Computed properties of Nb2MnFe2Al (Cmcm)

Nb2MnFe2Al was modelled from Nb2Mn3Al (P63/mmc) by replacing 66.7% of the Mn by Fe in an ordered pattern.

r2SCAN: meta-GGA DFT (our DFT code), gave the structure
HSE06: hybrid DFT (our DFT code), relaxed for itself
PBEsol: plane-wave DFT (our DFT code), relaxed for itself

Computing times, on virtual CPUs of a shared AMD EPYC server
Method | k-points | One run
r2SCAN (our DFT code) | 8×8×4 | 2.3 min on 2 CPUs
PBEsol (our DFT code) | 8×8×4 | 2 min on 1 CPU
MS1 (VASP) | 8×8×4 | not given
r2SCAN (our DFT code, second run) | 8×8×4 | 71 s on 2 CPUs
HSE06 (our DFT code) | 8×8×4 | 93 s on 16 CPUs
PBEsol+DMFT (w2dynamics) | 8×8×4 | not given
One run is the wall time to compute the 12-atom cell from scratch, at fixed geometry with those k-points, plus any analysis of its bands, orbitals and charges, which differs between methods. DMFT's k-points and times are for primitive cells, which can have fewer atoms, and one run covers its bands and all the iterations of its loop.

r2SCAN tends to overstate a metal's moments. The formation energy's elemental references include antiferromagnetic fcc Mn. HSE06 tends to make a metal's bands too wide and its moments too large, so a GGA is often nearer to measurement. Bulk Nb2MnFe2Al was computed with parallel spins. At its relaxed geometry under PBEsol, the lower of two antiparallel starts ends within 15 meV per magnetic atom, so the true order is left open. That test may not hold for r2SCAN, which finds much larger moments.

The crystal is orthorhombic (Cmcm). Its primitive cell in POSCAR format:
Nb2MnFe2Al
1.0
4.8461 0 0
-2.423 4.258 0
0 0 8.0723
Al Mn Fe Nb
2 2 4 4
Direct
0 0 0
0 0 0.5
0.8266 0.6532 0.25
0.1734 0.3468 0.75
0.1734 0.8315 0.75
0.8266 0.1685 0.25
0.342 0.1685 0.25
0.658 0.8315 0.75
0.3324 0.6649 0.0645
0.6676 0.3351 0.9355
0.6676 0.3351 0.5645
0.3324 0.6649 0.4355

At 0 K, PBEsol finds no imaginary vibration at the zone centre. Its r2SCAN energy of mixing from Nb2Mn3Al and Nb2Fe3Al in the P63/mmc structure is −22 meV/atom.

Method | Formation energy (eV/atom) | Spin moment per atom (μB) | Volume per atom (Å³) | Bulk modulus (GPa)
r2SCAN | −0.187 | 0.72 | 13.88 | 176
HSE06 | n/a | 1.25 | n/a | n/a
PBEsol | −0.286 | 0.63 | 13.31 | 212

It has no band gap in r2SCAN, and the states at the Fermi level are mainly Nb d and Fe d. It has none in HSE06 either. Dynamical mean-field theory (PBEsol+DMFT in w2dynamics; U = 6.6 eV and J = 0.82 eV on Fe d; U = 6 eV and J = 0.76 eV on Mn d; U = 3 eV and J = 0.48 eV on Nb d) describes the paramagnet at 600 K. Such results depend on U and J. The paramagnet is a metal whose quasiparticles are damped, so its mass enhancement is rough. It has a mass enhancement of 2.7 and unscreened d moments of up to 1.6 μB.